Orthorhombic NiCu3Al4 from first principles

This crystal was modelled from RuCu3Al4 (Cmmm; itself made from AlCu by substitution) by replacing Ru by Ni.

VASP relaxed the cell in r2SCAN, with PBE PAW potentials (Al, Ni, Cu), a 500 eV cutoff, Gaussian smearing of 0.1 eV. A copy was also relaxed with the machine-learned potential MACE-MPA-0.

Computing times, on virtual CPUs of a shared Intel Xeon server
Method | k-points | One run
r2SCAN (VASP) | 7×7×12 | not given
r2SCAN (GPAW) | 7×7×12 | 6.1 min on 8 CPUs
MACE-MPA-0 | n/a | under 1 s on 1 CPU
One run is the wall time to compute the 8-atom cell from scratch, at fixed geometry with those k-points, plus any analysis of its bands, orbitals and charges, which differs between methods.

The properties listed below are for a state with no moment on Ni. The density of states is a broadened average over interpolated bands, and can be 20% or more from the value at the Fermi level itself.

The crystal is orthorhombic (Cmmm). Its primitive cell in extended XYZ format, in Å:
8
Lattice="2.8994 -5.8305 0 2.8994 5.8305 0 0 0 2.9663" pbc="T T T"
Al 4.315 1.424 0
Al 1.484 1.424 0
Al 4.315 -1.424 0
Al 1.484 -1.424 0
Cu 2.899 -2.946 1.483
Cu 2.899 2.946 1.483
Cu 0 0 1.483
Ni 2.899 0 1.483

Property | Method and value
Formation energy (eV/atom) | r2SCAN gives −0.343, MACE-MPA-0 gives −0.303
Volume per atom (Å³) | r2SCAN gives 12.54, MACE-MPA-0 gives 12.87
Bulk modulus (GPa) | MACE-MPA-0 gives 128
Density of states at E_F (states/eV per atom) | r2SCAN gives 0.16

It has no band gap in r2SCAN.

At 0 K, MACE-MPA-0 finds no imaginary vibration in a supercell of 16 atoms.